Relaxed structures: Pu2Ir3Rh3B4

One point defect at a time was put into Pu2Ir3Rh3B4: B vacancy (next to 6 Ir); Ir-on-Rh antisite. The perfect cell has 24 atoms. In each cell the atoms and the lattice relaxed.

A neutral B vacancy (next to 6 Ir) in Pu2Ir3Rh3B4 (P6/mmm), 24-atom cell, spin-polarized, relaxed in PBEsol:
{"group": "P-6m2", "cell": {"a": 5.537, "c": 11.539}, "sites": [["B", "1c", "1/3", "2/3", 0], ["B", "1d", "1/3", "2/3", 0.5], ["B", "1f", "2/3", "1/3", 0.5], ["B", "2h", "1/3", "2/3", 0.2422], ["B", "2i", "2/3", "1/3", 0.2471], ["Ir", "6n", 0.5018, 0.0035, 0.1237], ["Pu", "1a", 0, 0, 0], ["Pu", "1b", 0, 0, 0.5], ["Pu", "2g", 0, 0, 0.2496], ["Rh", "6n", 0.0004, 0.5002, 0.3753]]}

A neutral Ir-on-Rh antisite in Pu2Ir3Rh3B4 (P6/mmm), 24-atom cell, spin-polarized, relaxed in PBEsol:
24
Lattice="5.5887 -0.0023 0 -2.7963 4.8434 0 0 0 11.5719" pbc="T T T"
Pu 0 0 1.444
B 2.793 1.612 1.444
B 0 3.229 1.444
Ir 2.794 -0.001 2.901
Ir -1.398 2.422 2.903
Ir 1.396 2.421 2.901
Pu 0 0 4.353
B 2.787 1.609 4.358
B 0.005 3.232 4.358
Rh 2.794 -0.001 5.799
Ir -1.398 2.422 5.799
Rh 1.396 2.421 5.799
Pu 0 0 7.237
B 2.789 1.61 7.238
B 0.003 3.231 7.238
Rh 2.794 -0.001 8.673
Rh -1.398 2.422 8.668
Rh 1.396 2.421 8.673
Pu 0 0 10.109
B 2.791 1.611 10.105
B 0.001 3.23 10.105
Ir 2.794 -0.001 11.559
Ir -1.398 2.422 11.557
Ir 1.396 2.421 11.559
